Relaxed structures from a DFT study of Br on O's site in HfO2 (Pca21)

They can include metastable forms and reference structures, such as a clean host or a free molecule. Learned potentials proposed many of the starting structures, and made any amorphous part.

A periodic cell (BrHf64O127, atomic moments summing to 0.7 μB), relaxed in r2SCAN:
192
Lattice="0 10.0601 10.1175 0 10.0601 -10.1175 -10.4923 10.0601 0" pbc="T T T"
O -1.204 10.224 -8.948
O -3.882 14.917 -8.866
O -6.471 15.306 -8.855
O -7.156 17.969 -8.282
O -2.004 13.07 -8.245
Hf -0.153 8.91 -7.602
Hf -2.804 11.295 -7.597
Hf -5.427 13.938 -7.586
Hf -8.04 16.274 -7.58
O -1.387 10.288 -6.369
O -4.068 14.93 -6.321
O -6.673 15.276 -6.325
O -9.194 19.883 -6.346
O -1.537 15.398 -6.203
O -0.691 7.915 -5.799
O -3.326 12.236 -5.77
O -5.951 12.924 -5.774
O -8.567 17.242 -5.751
O -3.386 17.326 -5.807
O -5.963 17.919 -5.779
O -8.457 22.198 -5.656
O -0.7 13.038 -5.626
Hf -2.435 8.919 -5.085
Hf -5.074 11.24 -5.061
Hf -7.701 13.924 -5.059
Hf -10.328 16.277 -5.057
Hf -10.279 21.348 -5.071
Hf -2.475 13.9 -4.99
Hf -5.082 16.263 -5.036
Hf -7.696 18.916 -5.02
O -1.205 5.226 -3.79
O -3.83 9.876 -3.806
O -6.448 10.255 -3.789
O -1.207 10.28 -3.827
O -9.09 14.893 -3.795
O -3.846 14.918 -3.773
O -6.464 15.276 -3.791
O -1.207 15.294 -3.751
O -9.088 19.931 -3.798
O -3.822 19.942 -3.791
O -6.447 20.309 -3.768
O -9.058 24.968 -3.744
O -1.914 7.902 -3.282
O -4.546 12.243 -3.251
O -7.17 12.919 -3.251
O -9.791 17.27 -3.254
O -1.925 17.936 -3.279
O -1.947 12.944 -3.18
O -4.543 17.271 -3.236
O -7.161 17.937 -3.238
O -9.793 22.29 -3.226
O -7.145 22.983 -3.2
Hf -0.176 8.914 -2.553
Hf -0.179 3.854 -2.523
Hf -2.779 6.221 -2.527
Hf -5.411 8.884 -2.531
Hf -8.021 11.229 -2.546
Hf -2.797 11.232 -2.529
Hf -5.43 13.918 -2.516
Hf -0.167 13.93 -2.518
Hf -8.05 16.253 -2.536
Hf -2.796 16.264 -2.513
Hf -5.422 18.946 -2.503
Hf -8.041 21.291 -2.524
O -1.406 5.199 -1.265
O -4.035 9.878 -1.27
O -1.416 10.264 -1.283
O -9.281 14.89 -1.258
O -4.051 14.899 -1.255
O -6.677 15.271 -1.264
O -9.293 19.937 -1.269
O -4.043 19.942 -1.262
O -6.658 10.254 -1.247
O -1.421 15.289 -1.244
O -6.674 20.306 -1.244
O -9.289 24.975 -1.245
O -0.731 7.901 -0.763
O -8.572 17.274 -0.768
O -0.734 2.811 -0.738
O -3.325 7.21 -0.718
O -5.944 7.882 -0.733
O -8.609 12.211 -0.726
O -3.335 12.237 -0.71
O -5.98 12.914 -0.718
O -0.703 12.937 -0.697
O -3.339 17.255 -0.711
O -5.956 17.947 -0.704
O -0.707 17.949 -0.747
O -8.567 22.306 -0.72
O -3.327 22.297 -0.706
O -5.941 22.993 -0.696
O -8.561 27.312 -0.7
Hf -10.365 11.103 -0.23
Hf -2.46 3.862 0.021
Hf -5.08 6.185 -0.027
Hf -7.674 8.86 0.002
Hf -2.447 8.902 -0.003
Hf -5.054 11.247 0.001
Hf -7.716 13.912 0.01
Hf -2.45 13.925 0.009
Hf -10.308 16.316 -0.038
Hf -5.092 16.256 0.015
Hf -7.713 18.939 0.026
Hf -2.47 18.934 0.005
Hf -10.308 21.314 -0.003
Hf -5.085 21.296 0.012
Hf -7.704 23.985 0.01
Hf -10.326 26.333 0.008
O -1.308 5.416 1.248
O -9.027 9.899 1.209
O -1.194 10.273 1.245
O -3.811 9.889 1.261
O -6.379 10.212 1.295
O -3.837 14.913 1.268
O -9.136 14.953 1.284
O -6.48 15.247 1.256
O -1.21 15.295 1.273
O -9.056 19.993 1.253
O -3.822 19.951 1.263
O -6.447 20.307 1.276
O -9.081 24.978 1.272
O -9.754 17.402 1.667
O -4.555 7.211 1.768
O -4.542 12.246 1.811
O -7.173 12.869 1.809
O -1.921 12.941 1.821
O -4.54 17.27 1.807
O -7.159 17.943 1.824
O -1.91 17.956 1.805
O -9.784 22.319 1.815
O -4.562 22.296 1.824
O -7.168 22.998 1.812
O -9.778 27.347 1.81
O -1.949 7.958 1.851
Br -9.985 12.186 2.061
Hf -2.874 6.272 2.52
Hf -0.171 8.922 2.525
Hf -2.787 11.255 2.526
Hf -5.422 13.935 2.536
Hf -0.168 13.933 2.535
Hf -2.794 16.276 2.532
Hf -5.412 18.951 2.536
Hf -8.034 21.313 2.535
Hf -5.358 8.855 2.563
Hf -7.787 11.101 2.598
Hf -8.099 16.287 2.576
Hf -0.291 4.352 2.687
O -4.005 9.893 3.794
O -1.4 10.295 3.78
O -4.029 14.909 3.791
O -6.635 15.288 3.792
O -1.414 15.302 3.798
O -9.274 19.952 3.774
O -4.021 19.958 3.779
O -6.651 20.322 3.798
O -9.29 24.975 3.794
O -6.552 10.193 3.862
O -9.191 14.802 3.919
O -3.317 12.244 4.35
O -5.933 12.899 4.323
O -8.572 17.285 4.339
O -3.324 17.285 4.332
O -5.937 17.966 4.348
O -8.574 22.305 4.347
O -0.696 7.942 4.357
O -0.694 12.943 4.35
Hf -2.439 8.91 5.037
Hf -5.039 11.24 5.09
Hf -7.669 13.906 5.094
Hf -2.443 13.934 5.059
Hf -10.303 16.291 5.081
Hf -5.065 16.272 5.058
Hf -7.685 18.962 5.057
Hf -10.318 21.304 5.051
O -1.211 10.256 6.297
O -3.819 14.916 6.321
O -6.436 15.28 6.328
O -9.071 19.947 6.285
O -4.533 12.244 6.879
O -1.918 12.922 6.86
O -9.751 17.278 6.866
O -4.533 17.265 6.877
O -7.155 17.952 6.864
O -9.798 22.27 6.899
Hf -0.193 8.852 7.523
Hf -2.808 11.253 7.581
Hf -5.413 13.924 7.603
Hf -8.028 16.267 7.602
O -1.427 10.213 8.784
O -4.026 14.907 8.845
O -9.261 19.859 8.766
O -6.653 15.278 8.853

A periodic cell (BrHf64O127, charge -5), relaxed in r2SCAN:
192
Lattice="0 10.0601 10.1175 0 10.0601 -10.1175 -10.4923 10.0601 0" pbc="T T T"
O -1.229 10.203 -8.928
O -3.934 14.872 -8.854
O -6.489 15.299 -8.844
O -9.022 19.916 -8.846
O -7.15 17.943 -8.203
O -2.051 13.097 -8.117
Hf -0.147 8.919 -7.618
Hf -2.788 11.282 -7.583
Hf -5.441 13.921 -7.58
Hf -8.044 16.233 -7.563
O -1.368 10.287 -6.351
O -4.099 14.913 -6.299
O -6.711 15.218 -6.301
O -9.215 19.867 -6.313
O -1.566 15.402 -6.176
O -0.69 7.911 -5.793
O -5.951 12.889 -5.752
O -8.562 17.233 -5.752
O -5.96 17.901 -5.755
O -3.317 12.211 -5.729
O -3.401 17.325 -5.729
O -8.463 22.185 -5.67
O -0.681 13.013 -5.59
Hf -2.419 8.895 -5.079
Hf -10.327 16.269 -5.066
Hf -10.273 21.347 -5.054
Hf -5.069 11.211 -5.045
Hf -7.744 13.817 -4.994
Hf -2.446 13.887 -4.999
Hf -5.089 16.245 -4.996
Hf -7.7 18.905 -5.012
O -1.197 5.199 -3.811
O -3.809 9.852 -3.788
O -6.424 10.199 -3.8
O -1.196 10.25 -3.806
O -3.827 14.902 -3.771
O -9.067 14.959 -3.829
O -6.442 15.227 -3.781
O -9.063 19.918 -3.776
O -9.065 24.943 -3.754
O -1.204 15.276 -3.745
O -3.815 19.959 -3.728
O -6.436 20.289 -3.743
O -1.925 7.869 -3.293
O -9.791 17.278 -3.292
O -7.145 17.904 -3.264
O -4.536 12.204 -3.23
O -7.164 12.878 -3.22
O -1.947 12.921 -3.166
O -4.557 17.251 -3.191
O -1.934 17.962 -3.216
O -9.793 22.268 -3.214
O -7.144 22.95 -3.207
Hf -0.182 3.791 -2.561
Hf -8.033 16.223 -2.566
Hf -2.784 6.189 -2.508
Hf -5.405 8.879 -2.513
Hf -0.179 8.869 -2.525
Hf -8.205 11.187 -2.457
Hf -2.782 11.2 -2.518
Hf -5.436 13.866 -2.508
Hf -0.163 13.913 -2.526
Hf -2.77 16.267 -2.52
Hf -8.033 21.263 -2.486
Hf -5.444 18.938 -2.447
O -1.368 5.189 -1.295
O -4.001 9.839 -1.25
O -1.426 10.238 -1.257
O -9.248 14.777 -1.289
O -4.038 14.858 -1.258
O -6.665 15.242 -1.274
O -9.336 19.91 -1.261
O -1.496 20.13 -1.305
O -9.295 24.931 -1.251
O -6.59 10.243 -1.232
O -1.416 15.268 -1.249
O -4.083 19.925 -1.215
O -6.722 20.245 -1.214
O -0.799 2.655 -0.937
O -8.591 17.207 -0.883
O -0.765 7.84 -0.788
O -3.324 7.187 -0.701
O -5.917 7.846 -0.717
O -8.576 12.171 -0.698
O -3.337 12.211 -0.712
O -5.958 12.902 -0.691
O -0.704 12.911 -0.702
O -3.332 17.219 -0.703
O -5.986 17.892 -0.676
O -0.688 17.913 -0.665
O -8.573 22.304 -0.735
O -5.942 22.961 -0.71
O -3.308 22.27 -0.621
O -8.483 27.174 -0.593
Hf -10.296 11.003 -0.34
Hf -10.317 16.182 -0.053
Hf -5.057 6.134 -0.018
Hf -7.618 8.816 0.037
Hf -2.408 8.861 0.037
Hf -5.058 11.206 -0.002
Hf -7.7 13.899 0.024
Hf -2.442 13.9 -0.009
Hf -5.083 16.209 0.003
Hf -2.475 18.894 0.04
Hf -10.31 21.275 0.029
Hf -5.087 21.282 0.043
Hf -7.708 23.977 -0.01
Hf -10.305 26.322 0.019
Hf -2.26 3.854 0.138
Hf -7.817 18.783 0.132
O -6.408 15.171 1.217
O -8.971 20.103 1.196
O -1.456 5.66 1.265
O -3.813 9.874 1.275
O -6.384 10.196 1.322
O -1.161 10.213 1.268
O -3.809 14.883 1.269
O -9.057 15.047 1.278
O -1.208 15.269 1.267
O -3.819 19.919 1.295
O -6.407 20.257 1.294
O -9.077 24.937 1.281
O -9.522 17.648 1.365
O -4.568 7.207 1.781
O -4.541 12.223 1.816
O -7.163 12.848 1.835
O -1.926 12.899 1.791
O -4.521 17.244 1.796
O -1.904 17.93 1.845
O -9.779 22.326 1.798
O -7.142 22.97 1.761
O -9.784 27.312 1.849
Br -9.989 12.271 1.932
O -7.105 17.922 1.899
O -4.585 22.247 1.882
O -1.99 7.993 1.964
Hf -2.772 11.217 2.529
Hf -5.418 13.912 2.533
Hf -0.167 13.909 2.518
Hf -2.789 16.252 2.526
Hf -5.38 18.931 2.544
Hf -7.991 21.288 2.498
Hf -0.297 4.433 2.573
Hf -2.916 6.226 2.572
Hf -0.191 8.7 2.641
Hf -5.366 8.843 2.593
Hf -7.853 11.095 2.613
Hf -8.225 16.338 2.652
O -9.243 19.899 3.737
O -4.021 9.887 3.829
O -1.408 10.261 3.785
O -4.023 14.891 3.784
O -6.614 15.296 3.781
O -1.421 15.295 3.789
O -3.991 19.933 3.805
O -6.618 20.315 3.798
O -9.322 24.955 3.793
O -6.576 10.189 3.878
O -9.139 14.756 3.89
O -8.565 22.279 4.231
O -3.33 12.232 4.339
O -5.925 12.891 4.347
O -0.734 12.906 4.275
O -3.32 17.266 4.327
O -5.905 17.967 4.38
O -0.7 7.981 4.519
O -8.532 17.285 4.462
Hf -2.446 13.921 5.034
Hf -10.296 16.251 5.027
Hf -10.315 21.277 4.976
Hf -2.455 8.925 5.114
Hf -5.032 11.232 5.129
Hf -7.665 13.91 5.075
Hf -5.068 16.256 5.057
Hf -7.651 18.98 5.091
O -1.22 10.325 6.296
O -3.818 14.906 6.304
O -6.442 15.268 6.321
O -9.108 19.925 6.262
O -9.679 22.473 6.56
O -1.933 12.92 6.798
O -4.516 12.241 6.91
O -4.532 17.25 6.88
O -9.753 17.262 6.929
O -7.144 17.944 6.909
Hf -0.146 8.96 7.559
Hf -5.413 13.922 7.607
Hf -8.072 16.279 7.61
Hf -2.755 11.297 7.677
O -4.029 14.917 8.814
O -6.642 15.241 8.849
O -9.071 19.55 8.893

A periodic cell (BrHf64O127, charge -4, atomic moments summing to 0.8 μB), relaxed in r2SCAN:
192
Lattice="0 10.0601 10.1175 0 10.0601 -10.1175 -10.4923 10.0601 0" pbc="T T T"
O -1.229 10.212 -8.935
O -3.916 14.893 -8.859
O -6.48 15.3 -8.846
O -2.078 13.045 -8.229
O -7.158 17.95 -8.248
Hf -0.148 8.924 -7.619
Hf -2.795 11.282 -7.615
Hf -5.474 13.913 -7.561
Hf -8.051 16.248 -7.56
O -1.379 10.299 -6.362
O -4.144 14.924 -6.318
O -6.753 15.209 -6.298
O -9.214 19.885 -6.333
O -1.683 15.408 -6.192
O -0.695 7.917 -5.806
O -3.324 12.225 -5.764
O -5.981 12.883 -5.752
O -8.583 17.252 -5.772
O -3.422 17.34 -5.809
O -5.984 17.897 -5.791
O -0.674 13.067 -5.577
O -8.432 22.165 -5.627
Hf -2.421 8.912 -5.097
Hf -5.078 11.212 -5.064
Hf -10.265 21.368 -5.066
Hf -7.803 13.79 -4.961
Hf -2.49 13.894 -4.992
Hf -5.114 16.244 -5.028
Hf -10.336 16.262 -5.045
Hf -7.713 18.914 -5.036
O -1.183 5.162 -3.795
O -3.814 9.86 -3.803
O -6.429 10.213 -3.824
O -1.202 10.267 -3.826
O -3.839 14.914 -3.778
O -9.04 15.013 -3.834
O -6.437 15.234 -3.78
O -1.22 15.292 -3.759
O -9.077 19.924 -3.794
O -3.831 19.927 -3.781
O -6.443 20.298 -3.759
O -9.07 24.946 -3.768
O -1.916 7.871 -3.31
O -4.535 12.221 -3.254
O -9.789 17.299 -3.283
O -7.143 17.917 -3.288
O -1.927 17.97 -3.254
O -7.141 12.896 -3.179
O -1.951 12.931 -3.177
O -4.548 17.262 -3.228
O -9.797 22.273 -3.215
O -7.13 22.957 -3.179
Hf -0.176 8.898 -2.559
Hf -0.165 13.938 -2.555
Hf -8.02 16.239 -2.575
Hf -0.167 3.675 -2.462
Hf -2.759 6.195 -2.524
Hf -5.421 8.893 -2.536
Hf -2.793 11.218 -2.534
Hf -8.234 11.263 -2.464
Hf -5.423 13.887 -2.509
Hf -2.771 16.274 -2.534
Hf -5.448 18.93 -2.479
Hf -8.04 21.267 -2.505
O -1.39 5.189 -1.278
O -4.022 9.851 -1.266
O -1.434 10.248 -1.28
O -6.628 10.27 -1.252
O -9.255 14.836 -1.292
O -4.027 14.883 -1.262
O -6.655 15.268 -1.269
O -1.41 15.286 -1.257
O -9.334 19.925 -1.276
O -4.075 19.931 -1.257
O -1.48 20.204 -1.308
O -9.292 24.949 -1.259
O -6.719 20.254 -1.227
O -8.582 17.241 -0.878
O -0.753 7.863 -0.804
O -0.757 2.846 -0.655
O -3.321 7.182 -0.71
O -5.931 7.874 -0.728
O -8.556 12.222 -0.652
O -3.338 12.22 -0.722
O -5.94 12.93 -0.677
O -0.708 12.927 -0.725
O -3.336 17.241 -0.717
O -5.976 17.907 -0.697
O -0.7 17.937 -0.706
O -8.57 22.304 -0.738
O -3.328 22.279 -0.692
O -5.939 22.972 -0.711
O -8.506 27.229 -0.632
Hf -10.321 11.106 -0.298
Hf -10.303 16.258 -0.089
Hf -5.084 6.169 -0.03
Hf -7.652 8.851 0.008
Hf -2.436 8.879 -0.003
Hf -5.066 11.226 -0.01
Hf -7.691 13.941 0.037
Hf -2.44 13.91 -0.023
Hf -5.079 16.232 0.003
Hf -2.467 18.913 0.024
Hf -10.318 21.299 -0.006
Hf -5.103 21.275 0.019
Hf -7.71 23.985 -0.014
Hf -10.31 26.34 0.002
Hf -2.446 3.854 0.06
Hf -7.793 18.815 0.111
O -1.312 5.434 1.239
O -9.013 9.895 1.25
O -1.166 10.207 1.24
O -9.123 15.013 1.24
O -6.438 15.215 1.241
O -9.023 20.061 1.206
O -3.796 9.876 1.262
O -6.38 10.204 1.304
O -3.818 14.892 1.264
O -1.208 15.279 1.26
O -3.833 19.928 1.263
O -6.426 20.261 1.269
O -9.077 24.959 1.271
O -9.57 17.589 1.396
O -7.16 22.972 1.743
O -4.564 7.209 1.754
O -4.54 12.227 1.819
O -7.16 12.872 1.839
O -1.926 12.906 1.769
O -4.522 17.247 1.8
O -1.907 17.938 1.822
O -9.792 22.327 1.76
O -4.604 22.26 1.847
O -9.789 27.336 1.817
O -1.938 7.918 1.857
O -7.117 17.927 1.868
Br -10.009 12.259 2.034
Hf -2.886 6.224 2.512
Hf -2.784 11.242 2.524
Hf -5.404 13.937 2.533
Hf -0.164 13.917 2.508
Hf -2.78 16.254 2.526
Hf -5.397 18.928 2.54
Hf -8 21.287 2.466
Hf -5.369 8.837 2.568
Hf -0.179 8.785 2.558
Hf -7.829 11.113 2.603
Hf -8.185 16.289 2.637
Hf -0.225 4.45 2.794
O -1.407 10.263 3.749
O -9.254 19.906 3.732
O -4.021 9.889 3.797
O -8.949 14.692 3.843
O -3.982 14.875 3.794
O -6.528 15.33 3.794
O -1.418 15.297 3.794
O -4.005 19.936 3.786
O -6.639 20.31 3.775
O -9.346 24.961 3.793
O -6.568 10.187 3.86
O -0.747 12.896 4.249
O -8.573 22.284 4.153
O -5.906 12.891 4.331
O -3.32 17.273 4.32
O -0.706 7.964 4.407
O -3.312 12.221 4.357
O -8.543 17.296 4.401
O -5.911 17.979 4.384
Hf -10.303 21.286 4.946
Hf -2.441 8.897 5.049
Hf -10.293 16.237 4.976
Hf -5.034 11.222 5.096
Hf -7.601 13.904 5.094
Hf -2.419 13.923 5.055
Hf -5.046 16.264 5.054
Hf -7.666 18.981 5.079
O -1.221 10.309 6.264
O -3.802 14.902 6.322
O -6.425 15.268 6.333
O -9.124 19.972 6.275
O -9.547 22.593 6.403
O -4.514 12.237 6.879
O -1.891 12.876 6.863
O -4.528 17.253 6.894
O -7.153 17.95 6.885
O -9.747 17.293 6.95
Hf -0.165 8.938 7.539
Hf -2.796 11.217 7.593
Hf -5.406 13.913 7.61
Hf -8.075 16.281 7.594
O -4.019 14.892 8.845
O -6.642 15.262 8.847
O -9.142 19.67 8.864

A periodic cell (BrHf32O63, charge -1), relaxed in r2SCAN:
96
Lattice="10.4923 0 0 5.2462 -10.0601 0 5.2462 0 -10.1175" pbc="T T T"
Hf 13.29 -6.239 -10.108
Hf 10.701 -3.908 -10.11
Hf 15.91 -3.897 -10.111
Hf 8.083 -1.254 -10.072
O 19.836 -9.95 -8.945
O 17.109 -5.274 -8.859
O 12.013 -5.109 -8.94
O 6.731 -0.163 -8.911
O 11.962 -0.2 -8.866
O 14.623 -9.935 -8.834
O 14.564 -4.88 -8.823
O 9.188 -4.734 -8.845
O 8.52 -7.258 -8.441
O 16.429 -7.924 -8.307
O 13.869 -7.266 -8.307
O 11.201 -2.874 -8.305
O 5.958 -2.849 -8.341
O 13.841 -2.198 -8.322
Br 11.108 -7.792 -8.183
O 8.58 -2.137 -8.199
Hf 13.197 -9.034 -7.556
Hf 18.182 -8.873 -7.598
Hf 15.592 -6.217 -7.57
Hf 12.959 -3.883 -7.586
Hf 5.12 -1.169 -7.615
Hf 7.624 -3.894 -7.518
Hf 10.393 -1.239 -7.53
Hf 9.862 -5.891 -7.303
O 9.143 -9.812 -6.367
O 6.544 -0.2 -6.369
O 14.441 -9.876 -6.276
O 11.67 -5.163 -6.313
O 6.361 -5.123 -6.287
O 14.293 -4.849 -6.309
O 11.774 -0.17 -6.341
O 9.108 -4.419 -6.065
O 7.146 -7.87 -5.799
O 15.045 -7.199 -5.759
O 12.427 -2.803 -5.794
O 4.542 -2.133 -5.813
O 12.489 -7.947 -5.704
O 7.1 -2.799 -5.727
O 9.893 -2.043 -5.651
O 9.787 -7.112 -5.604
Hf 10.704 -8.866 -5.079
Hf 13.263 -6.206 -5.061
Hf 8.007 -6.128 -5.092
Hf 13.319 -1.138 -5.085
Hf 15.957 -8.879 -5.045
Hf 5.367 -3.809 -5.013
Hf 10.728 -3.813 -4.982
Hf 8.061 -1.195 -5.041
O 9.305 -9.871 -3.809
O 14.525 -9.86 -3.792
O 6.609 -5.197 -3.791
O 11.912 -5.234 -3.772
O 14.502 -4.841 -3.782
O 6.652 -0.2 -3.815
O 11.923 -0.195 -3.827
O 9.284 -4.84 -3.702
O 13.815 -7.201 -3.257
O 3.347 -2.19 -3.272
O 5.955 -7.925 -3.227
O 11.197 -7.91 -3.246
O 8.558 -7.214 -3.2
O 5.949 -2.86 -3.208
O 11.246 -2.877 -3.179
O 8.569 -2.199 -3.248
Hf 12.937 -8.887 -2.569
Hf 10.31 -1.214 -2.584
Hf 7.738 -8.898 -2.536
Hf 5.073 -6.221 -2.55
Hf 10.298 -6.231 -2.526
Hf 7.7 -3.903 -2.521
Hf 12.975 -3.88 -2.499
Hf 5.075 -1.18 -2.519
O 14.31 -9.936 -1.327
O 6.462 -5.273 -1.284
O 11.7 -5.236 -1.27
O 3.866 -4.885 -1.253
O 1.231 -0.294 -1.34
O 6.466 -0.212 -1.279
O 9.083 -9.908 -1.245
O 9.069 -4.872 -1.217
O 12.401 -7.911 -0.753
O 4.52 -7.284 -0.802
O 7.153 -7.947 -0.732
O 9.794 -7.241 -0.716
O 1.96 -2.916 -0.676
O 7.166 -2.885 -0.73
O 4.563 -2.208 -0.711
O 9.802 -2.207 -0.75
Hf 5.371 -9.035 -0.239
Hf 10.692 -8.912 -0.008
Hf 13.272 -6.237 -0.013
Hf 8.052 -1.225 -0.001

A periodic cell (BrHf32O63, charge -3), relaxed in r2SCAN:
96
Lattice="10.4923 0 0 5.2462 -10.0601 0 5.2462 0 -10.1175" pbc="T T T"
Hf 13.274 -6.232 -10.107
Hf 10.64 -4.022 -10.102
Hf 8.127 -1.269 -10.077
Hf 18.688 -6.205 -10.022
O 19.731 -9.924 -8.966
O 14.588 -9.905 -8.859
O 6.685 -0.2 -8.879
O 11.892 -0.234 -8.884
O 17.064 -5.247 -8.837
O 11.944 -5.148 -8.812
O 14.502 -4.861 -8.844
O 9.014 -4.425 -8.793
Br 11 -7.877 -8.261
O 16.411 -7.939 -8.315
O 13.815 -7.259 -8.317
O 11.165 -2.898 -8.258
O 5.897 -2.835 -8.309
O 13.804 -2.164 -8.281
O 8.448 -7.063 -8.187
O 8.508 -2.034 -8.099
Hf 18.194 -8.879 -7.666
Hf 13.142 -9.037 -7.562
Hf 15.572 -6.212 -7.612
Hf 10.088 -5.747 -7.555
Hf 10.365 -1.223 -7.561
Hf 5.09 -1.108 -7.638
Hf 7.559 -3.805 -7.522
Hf 12.959 -3.835 -7.547
O 9.134 -9.82 -6.388
O 11.778 -0.189 -6.37
O 14.427 -9.9 -6.301
O 6.377 -5.196 -6.292
O 11.661 -5.138 -6.288
O 14.301 -4.851 -6.321
O 6.521 -0.209 -6.331
O 8.954 -4.704 -6.183
O 7.199 -7.896 -5.891
O 15.02 -7.229 -5.85
O 12.468 -7.927 -5.753
O 4.547 -2.158 -5.821
O 9.787 -7.106 -5.66
O 7.116 -2.804 -5.703
O 12.427 -2.827 -5.744
O 9.845 -2.136 -5.698
Hf 15.965 -8.87 -5.118
Hf 10.693 -8.835 -5.071
Hf 13.28 -6.208 -5.081
Hf 13.344 -1.145 -5.084
Hf 5.41 -3.822 -5.008
Hf 8.063 -1.164 -5.024
Hf 7.996 -6.302 -4.932
Hf 10.675 -3.822 -4.948
O 9.328 -9.911 -3.857
O 11.899 -0.203 -3.865
O 14.54 -9.806 -3.838
O 11.95 -5.226 -3.782
O 6.716 -5.101 -3.787
O 14.557 -4.867 -3.797
O 6.697 -0.166 -3.785
O 9.328 -4.861 -3.716
O 6.118 -7.657 -3.585
O 13.837 -7.211 -3.332
O 3.353 -2.199 -3.271
O 8.608 -2.184 -3.268
O 11.224 -7.9 -3.23
O 8.588 -7.232 -3.178
O 11.251 -2.868 -3.196
O 5.965 -2.83 -3.208
Hf 10.373 -1.09 -2.562
Hf 7.562 -8.945 -2.476
Hf 12.995 -8.855 -2.51
Hf 5.078 -6.262 -2.547
Hf 10.334 -6.233 -2.494
Hf 12.964 -3.874 -2.482
Hf 7.734 -3.842 -2.502
Hf 5.072 -1.152 -2.519
O 9.136 -9.879 -1.268
O 6.495 -5.348 -1.272
O 11.713 -5.245 -1.282
O 3.898 -4.879 -1.286
O 6.471 -0.223 -1.274
O 9.009 0.001 -1.335
O 9.079 -4.875 -1.233
O 1.438 -0.576 -1.233
O 4.459 -7.407 -0.954
O 7.165 -7.958 -0.726
O 12.436 -7.916 -0.686
O 9.789 -7.205 -0.682
O 7.148 -2.948 -0.695
O 4.558 -2.228 -0.713
O 9.794 -2.232 -0.705
O 1.995 -3.006 -0.61
Hf 5.434 -9.127 -0.366
Hf 10.691 -8.908 -0.034
Hf 10.678 -3.911 -0.005
Hf 8.014 -1.261 -0.005

A periodic cell (BrHf32O63, charge -2, atomic moments summing to 0.7 μB), relaxed in r2SCAN:
96
Lattice="10.4923 0 0 5.2462 -10.0601 0 5.2462 0 -10.1175" pbc="T T T"
Hf 8.093 -1.266 -10.084
O 19.814 -9.961 -8.961
O 12.018 -5.105 -8.956
O 17.114 -5.285 -8.87
O 9.2 -4.746 -8.855
O 6.74 -0.179 -8.887
O 11.94 -0.219 -8.892
O 14.611 -9.939 -8.849
O 14.565 -4.885 -8.842
O 8.511 -7.253 -8.455
O 16.422 -7.938 -8.335
Br 11.093 -7.786 -8.252
O 13.862 -7.267 -8.338
O 5.954 -2.858 -8.341
O 11.202 -2.878 -8.32
O 13.839 -2.205 -8.32
O 8.588 -2.158 -8.193
Hf 18.194 -8.895 -7.652
Hf 13.176 -9.026 -7.567
Hf 15.595 -6.227 -7.599
Hf 12.956 -3.883 -7.594
Hf 5.121 -1.16 -7.637
Hf 7.626 -3.905 -7.525
Hf 10.385 -1.242 -7.55
Hf 9.864 -5.902 -7.303
O 9.142 -9.809 -6.386
O 6.532 -0.194 -6.367
O 11.782 -0.178 -6.364
O 14.431 -9.881 -6.302
O 11.664 -5.158 -6.32
O 6.353 -5.13 -6.297
O 14.291 -4.844 -6.325
O 9.102 -4.427 -6.066
O 7.153 -7.868 -5.878
O 15.019 -7.206 -5.819
O 12.43 -2.805 -5.799
O 4.541 -2.124 -5.823
O 12.472 -7.934 -5.734
O 7.104 -2.792 -5.744
O 9.898 -2.042 -5.668
O 9.784 -7.117 -5.615
Hf 10.698 -8.87 -5.084
Hf 15.965 -8.859 -5.097
Hf 7.989 -6.151 -5.092
Hf 13.257 -6.2 -5.081
Hf 13.32 -1.132 -5.095
Hf 5.375 -3.796 -5.026
Hf 10.723 -3.801 -4.976
Hf 8.07 -1.189 -5.048
O 9.299 -9.881 -3.835
O 14.524 -9.822 -3.818
O 11.913 -5.231 -3.784
O 6.634 -5.14 -3.81
O 14.508 -4.835 -3.802
O 6.661 -0.192 -3.825
O 11.901 -0.185 -3.837
O 9.294 -4.845 -3.71
O 6.003 -7.788 -3.417
O 11.206 -7.915 -3.256
O 13.811 -7.194 -3.289
O 3.346 -2.191 -3.281
O 8.593 -2.183 -3.267
O 8.563 -7.229 -3.214
O 11.252 -2.862 -3.181
O 5.958 -2.836 -3.224
Hf 12.958 -8.887 -2.576
Hf 5.074 -6.212 -2.576
Hf 10.34 -1.143 -2.577
Hf 7.661 -8.898 -2.524
Hf 10.292 -6.245 -2.541
Hf 7.72 -3.878 -2.539
Hf 12.967 -3.873 -2.504
Hf 5.069 -1.161 -2.536
O 14.282 -9.988 -1.329
O 9.105 -9.894 -1.262
O 6.469 -5.281 -1.302
O 11.703 -5.26 -1.289
O 3.878 -4.88 -1.269
O 1.351 -0.482 -1.256
O 6.468 -0.219 -1.297
O 9.074 -4.872 -1.234
O 4.507 -7.295 -0.865
O 7.165 -7.95 -0.76
O 12.402 -7.922 -0.763
O 9.797 -7.234 -0.724
O 7.165 -2.898 -0.745
O 4.571 -2.212 -0.727
O 9.804 -2.228 -0.745
O 1.993 -2.984 -0.647
Hf 5.418 -9.073 -0.31
Hf 10.682 -8.924 -0.037
Hf 8.047 -6.232 -0.01
Hf 13.286 -6.246 -0.037
Hf 5.454 -3.916 -0.011
Hf 10.676 -3.904 -0.008
Hf 8.05 -1.242 -0.011
